Relaxed structures: Y5CuTe4

In Y5CuTe4, one Cu atom in 4 was replaced by Ag or Au. All runs used one cell of 40 atoms, in which the atoms and the lattice relaxed.

Y5CuTe4 (I4/m), relaxed in HSE06:
{"group": "I4/m", "cell": {"a": 9.604, "c": 6.097}, "sites": [["Cu", "2b", 0, 0, 0.5], ["Te", "8h", 0.0889, 0.3076, 0], ["Y", "2a", 0, 0, 0], ["Y", "8h", 0.0958, 0.2724, 0.5]]}

Ag substituting for Cu in Y5CuTe4 (I4/m), 1 in 4, relaxed in r2SCAN:
{"group": "I4/m", "cell": {"a": 13.661, "c": 12.25}, "sites": [["Ag", "2a", 0, 0, 0], ["Cu", "2b", 0, 0, 0.5], ["Cu", "4d", 0, 0.5, 0.25], ["Te", "8h", 0.1062, 0.3009, 0.5], ["Te", "8h", 0.1093, 0.3013, 0], ["Te", "16i", 0.1091, 0.8023, 0.2499], ["Y", "4c", 0, 0.5, 0], ["Y", "4e", 0, 0, 0.2594], ["Y", "8h", 0.0884, 0.8183, 0.5], ["Y", "8h", 0.0915, 0.8084, 0], ["Y", "16i", 0.0873, 0.3193, 0.25]]}

Ag substituting for Cu in Y5CuTe4 (I4/m), 1 in 4, relaxed in PBEsol:
{"group": "I4/m", "cell": {"a": 13.424, "c": 12.085}, "sites": [["Ag", "2a", 0, 0, 0], ["Cu", "2b", 0, 0, 0.5], ["Cu", "4d", 0, 0.5, 0.25], ["Te", "8h", 0.1052, 0.3006, 0.5], ["Te", "8h", 0.1099, 0.3012, 0], ["Te", "16i", 0.1097, 0.8024, 0.2498], ["Y", "4c", 0, 0.5, 0], ["Y", "4e", 0, 0, 0.2587], ["Y", "8h", 0.0897, 0.8146, 0.5], ["Y", "8h", 0.092, 0.804, 0], ["Y", "16i", 0.0879, 0.3152, 0.2501]]}

Ag substituting for Cu in Y5CuTe4 (I4/m), 1 in 4, relaxed in HSE06:
{"group": "I4/m", "cell": {"a": 13.599, "c": 12.219}, "sites": [["Ag", "2a", 0, 0, 0], ["Cu", "2b", 0, 0, 0.5], ["Cu", "4d", 0, 0.5, 0.25], ["Te", "8h", 0.1059, 0.3006, 0.5], ["Te", "8h", 0.1097, 0.301, 0], ["Te", "16i", 0.1094, 0.8022, 0.2498], ["Y", "4c", 0, 0.5, 0], ["Y", "4e", 0, 0, 0.2583], ["Y", "8h", 0.0895, 0.8159, 0.5], ["Y", "8h", 0.092, 0.8063, 0], ["Y", "16i", 0.0883, 0.3167, 0.25]]}

Au substituting for Cu in Y5CuTe4 (I4/m), 1 in 4, relaxed in r2SCAN:
{"group": "I4/m", "cell": {"a": 13.671, "c": 12.241}, "sites": [["Au", "2a", 0, 0, 0], ["Cu", "2b", 0, 0, 0.5], ["Cu", "4d", 0, 0.5, 0.25], ["Te", "8h", 0.1073, 0.3014, 0.5], ["Te", "8h", 0.1094, 0.302, 0], ["Te", "16i", 0.1093, 0.8019, 0.2501], ["Y", "4c", 0, 0.5, 0], ["Y", "4e", 0, 0, 0.254], ["Y", "8h", 0.0878, 0.8191, 0.5], ["Y", "8h", 0.0898, 0.8131, 0], ["Y", "16i", 0.0871, 0.3191, 0.25]]}

Au substituting for Cu in Y5CuTe4 (I4/m), 1 in 4, relaxed in PBEsol:
{"group": "I4/m", "cell": {"a": 13.426, "c": 12.079}, "sites": [["Au", "2a", 0, 0, 0], ["Cu", "2b", 0, 0, 0.5], ["Cu", "4d", 0, 0.5, 0.25], ["Te", "8h", 0.1069, 0.3012, 0.5], ["Te", "8h", 0.11, 0.3019, 0], ["Te", "16i", 0.1098, 0.802, 0.25], ["Y", "4c", 0, 0.5, 0], ["Y", "4e", 0, 0, 0.2542], ["Y", "8h", 0.089, 0.815, 0.5], ["Y", "8h", 0.0903, 0.8086, 0], ["Y", "16i", 0.0878, 0.3149, 0.25]]}

Au substituting for Cu in Y5CuTe4 (I4/m), 1 in 4, relaxed in HSE06:
{"group": "I4/m", "cell": {"a": 13.609, "c": 12.208}, "sites": [["Au", "2a", 0, 0, 0], ["Cu", "2b", 0, 0, 0.5], ["Cu", "4d", 0, 0.5, 0.25], ["Te", "8h", 0.1075, 0.3013, 0.5], ["Te", "8h", 0.1098, 0.3019, 0], ["Te", "16i", 0.1096, 0.8017, 0.25], ["Y", "4c", 0, 0.5, 0], ["Y", "4e", 0, 0, 0.2525], ["Y", "8h", 0.0889, 0.8167, 0.5], ["Y", "8h", 0.0901, 0.8119, 0], ["Y", "16i", 0.088, 0.3163, 0.25]]}
